Hexagonal Na3Er3NiAs4 from first principles

The starting structure is that of Na3Sr3GaAs4 (P63mc), with Sr replaced by Er, and Ga replaced by Ni.

VASP relaxed the atoms and the lattice in PBE, with PBE PAW potentials (Na_pv, Ni_pv, As, Er_3), a 520 eV cutoff, Gaussian smearing of 0.1 eV and 4×4×4 k-points along the computed cell's own vectors. The spins are collinear and spin–orbit coupling is left out, so no moment has an orbital part. An atom's moment is the part within a sphere round it, so the atoms' moments needn't add up to the cell's.

Computing times, on virtual CPUs of a shared server
Method | k-points | Work | Runs | Total CPU time
PBE (VASP) | 4×4×4 | 1 cell of 22 atoms, relaxed | 3 | 2 h
A total includes any relaxation, mostly from another method's geometry, and further runs for band edges, spin states, other properties or references, whose cells and meshes can differ.

The 4f electrons of Er are frozen in the core, as in Er³⁺, so no computed moment includes theirs. By Hund's rules the free ion has 9 μB, from spin and orbit together, and a crystal's field can lower that. The PBE formation energy is against the pure elements, each relaxed by the same method, and has no fitted corrections. In a test on known compounds, such values lay typically 0.05 eV per atom from measured enthalpies, and over 0.18 in one case of ten. It doesn't show whether the crystal is stable against other compounds.

Net spin moment of the 22-atom cell, without the 4f electrons of Er: PBE gives 0.00 μB
Formation energy: PBE gives −0.818 eV/atom
Volume: PBE gives 22.45 Å³ per atom

In PBE the state given has no atom with a moment of 0.1 μB or more, and no gap or one of under 0.1 eV. Its spins started with sizes of 1.5 μB on Ni. The crystal was first relaxed from a start with parallel spins, and one other pattern of signs was then tried at that geometry. That ended with much the same moments as the first. An order that wasn't tried may lie lower. The relaxation kept the symmetry of the atoms and their starting spins. Any distortions of under 0.02 Å were then averaged out.

The crystal is hexagonal, P63mc (No. 186), with a = 9.095 Å, c = 6.895 Å. These and the sites are of the conventional cell, and the computed one has 22 atoms.

Element | Site | Position | Spin moment in PBE, without the 4f electrons of Er (μB)
Na | 6c | 0.1270, 0.2540, 0.1755 | 0.00
Ni | 2b | 2/3, 1/3, 0.3889 | 0.00
As | 6c | 0.3864, 0.1932, 0.2596 | 0.00
As | 2b | 1/3, 2/3, 0.2368 | 0.00
Er | 6c | 0.5153, 0.0305, 0.0000 | 0.00